Computed properties of HfZr5C4N2 (C2/m)

This crystal was derived from Zr3C2N (P-3m1) by replacing 16.7% of the Zr by Hf in an ordered pattern.

Method
The geometry is from r2SCAN (VASP, 520 eV cutoff) under symmetry constraints. Values from PBEsol (VASP) and the machine-learned potential SevenNet-l3i5 follow a separate relaxation.

Computing times, on virtual CPUs of a shared Intel Xeon server
Method | k-points | One run
r2SCAN (VASP) | 9×9×9 | 3.1 min on 16 CPUs
PBEsol (VASP) | 9×9×9 | 3.2 min on 8 CPUs
SevenNet-l3i5 | n/a | 1.2 s on 1 CPU
One run is the wall time to compute the 12-atom cell from scratch, at fixed geometry with those k-points, plus any analysis of its bands, orbitals and charges, which differs between methods.

The formation energy's elemental references include diamond-cubic C. The density of states is a broadened average over interpolated bands, and can be 20% or more from the value at the Fermi level itself.

Structure
The crystal is monoclinic (C2/m). Its primitive cell in extended XYZ format, in Å:
12
Lattice="-3.2963 0 0 0 5.711 -0.0002 1.6481 -2.8553 -8.0707" pbc="T T T"
C -1.648 4.771 -1.366
C 0 1.891 -1.378
C 0 -1.916 -6.705
C -1.648 0.965 -6.692
N -1.648 2.86 -4.032
N 0 -0.005 -4.039
Hf 0 0 0
Zr -1.648 2.856 0
Zr -1.648 -0.952 -5.414
Zr 0 1.906 -5.411
Zr 0 3.808 -2.656
Zr -1.648 0.95 -2.659

Properties
Property | Method and value
Formation energy (eV/atom) | r2SCAN gives −1.446, PBEsol gives −1.332, SevenNet-l3i5 gives −1.220
Volume per atom (Å³) | r2SCAN gives 12.66, PBEsol gives 12.37, SevenNet-l3i5 gives 12.81
Bulk modulus (GPa) | SevenNet-l3i5 gives 230
Density of states within 0.4 eV of E_F (states/eV per atom) | r2SCAN gives 0.17, PBEsol gives 0.19

It has no band gap in r2SCAN, and the states at the Fermi level are mainly Zr d.

Stability
At 0 K, SevenNet-l3i5 finds no imaginary vibration in a supercell of 24 atoms.